Relaxed structures: Ga3Al3As5Sb

One point defect at a time was put into Ga3Al3As5Sb: Al vacancy (site 2 of 3); As vacancy (site 1 of 5); As vacancy (site 2 of 5). The perfect cell has 36 atoms. Its lattice was held, and the atoms relaxed.

A neutral Al vacancy (site 2 of 3) in Ga3Al3As5Sb (P3m1), 36-atom cell, spin-polarized, relaxed in PBE (GPAW):
{"group": "P31m", "cell": {"a": 7.145, "c": 20.215}, "sites": [["Al", "2b", "1/3", "2/3", 0.3408], ["Al", "3c", 0, 0.3337, 0.9913], ["Al", "3c", 0, 0.6662, 0.6624], ["As", "1a", 0, 0, 0.2327], ["As", "1a", 0, 0, 0.7024], ["As", "2b", "1/3", "2/3", 0.217], ["As", "2b", "1/3", "2/3", 0.7025], ["As", "3c", 0, 0.3142, 0.3732], ["As", "3c", 0, 0.3337, 0.8683], ["As", "3c", 0, 0.6671, 0.5393], ["Ga", "1a", 0, 0, 0.8266], ["Ga", "2b", "1/3", "2/3", 0.8265], ["Ga", "3c", 0, 0.3316, 0.4961], ["Ga", "3c", 0, 0.6778, 0.1815], ["Sb", "3c", 0, 0.6683, 0.0465]]}

A neutral As vacancy (site 1 of 5) in Ga3Al3As5Sb (P3m1), 36-atom cell, relaxed in PBE (GPAW):
{"group": "P31m", "cell": {"a": 7.145, "c": 20.215}, "sites": [["Al", "1a", 0, 0, 0.9239], ["Al", "2b", "1/3", "2/3", 0.9929], ["Al", "3c", 0, 0.3341, 0.6723], ["Al", "3c", 0, 0.6654, 0.3377], ["As", "1a", 0, 0, 0.378], ["As", "2b", "1/3", "2/3", 0.3788], ["As", "2b", "1/3", "2/3", 0.8718], ["As", "3c", 0, 0.3344, 0.547], ["As", "3c", 0, 0.6624, 0.2125], ["As", "3c", 0, 0.6711, 0.7133], ["Ga", "1a", 0, 0, 0.5048], ["Ga", "2b", "1/3", "2/3", 0.5045], ["Ga", "3c", 0, 0.3257, 0.1696], ["Ga", "3c", 0, 0.6891, 0.8403], ["Sb", "3c", 0, 0.2883, 0.0338]]}

A neutral As vacancy (site 2 of 5) in Ga3Al3As5Sb (P3m1), 36-atom cell, spin-polarized, relaxed in PBE (GPAW):
{"group": "P31m", "cell": {"a": 7.145, "c": 20.215}, "sites": [["Al", "1a", 0, 0, 0.9924], ["Al", "2b", "1/3", "2/3", 0.992], ["Al", "3c", 0, 0.328, 0.6614], ["Al", "3c", 0, 0.6772, 0.3443], ["As", "1a", 0, 0, 0.8682], ["As", "2b", "1/3", "2/3", 0.3796], ["As", "2b", "1/3", "2/3", 0.8685], ["As", "3c", 0, 0.3238, 0.5374], ["As", "3c", 0, 0.6636, 0.7017], ["As", "3c", 0, 0.6714, 0.2206], ["Ga", "1a", 0, 0, 0.4785], ["Ga", "2b", "1/3", "2/3", 0.5031], ["Ga", "3c", 0, 0.3342, 0.1785], ["Ga", "3c", 0, 0.666, 0.8267], ["Sb", "3c", 0, 0.3342, 0.0449]]}
